Relaxed structures: NbSeTe

The Se and Te atoms of NbSeTe were arranged in different patterns on the sites that they share. All patterns used one cell of 12 atoms with 8 of these sites, and the atoms and the lattice relaxed.

NbSeTe (P-6m2), P-6m2 order with 30% unlike pairs, relaxed in PBE+D3(BJ) (VASP):
{"group": "P-6m2", "cell": {"a": 3.492, "c": 13.142}, "sites": [["Nb", "1b", 0, 0, 0.5], ["Nb", "1e", "2/3", "1/3", 0], ["Se", "2g", 0, 0, 0.1258], ["Te", "2i", "2/3", "1/3", 0.3543]]}

NbSeTe (P-6m2), P-6m2 order with 35% unlike pairs, relaxed in PBE+D3(BJ) (VASP):
{"group": "P-6m2", "cell": {"a": 3.503, "c": 26.277}, "sites": [["Nb", "1a", 0, 0, 0], ["Nb", "1b", 0, 0, 0.5], ["Nb", "2i", "2/3", "1/3", 0.2491], ["Se", "2g", 0, 0, 0.1875], ["Se", "2i", "2/3", "1/3", 0.4372], ["Te", "2g", 0, 0, 0.3224], ["Te", "2i", "2/3", "1/3", 0.0728]]}

NbSeTe (P-6m2), P-6m2 order with 5% unlike pairs, relaxed in PBE+D3(BJ) (VASP):
{"group": "P-6m2", "cell": {"a": 3.523, "c": 26.036}, "sites": [["Nb", "1a", 0, 0, 0], ["Nb", "1b", 0, 0, 0.5], ["Nb", "2i", "2/3", "1/3", 0.2355], ["Se", "2g", 0, 0, 0.1743], ["Se", "2i", "2/3", "1/3", 0.0631], ["Te", "2g", 0, 0, 0.3092], ["Te", "2i", "2/3", "1/3", 0.4275]]}
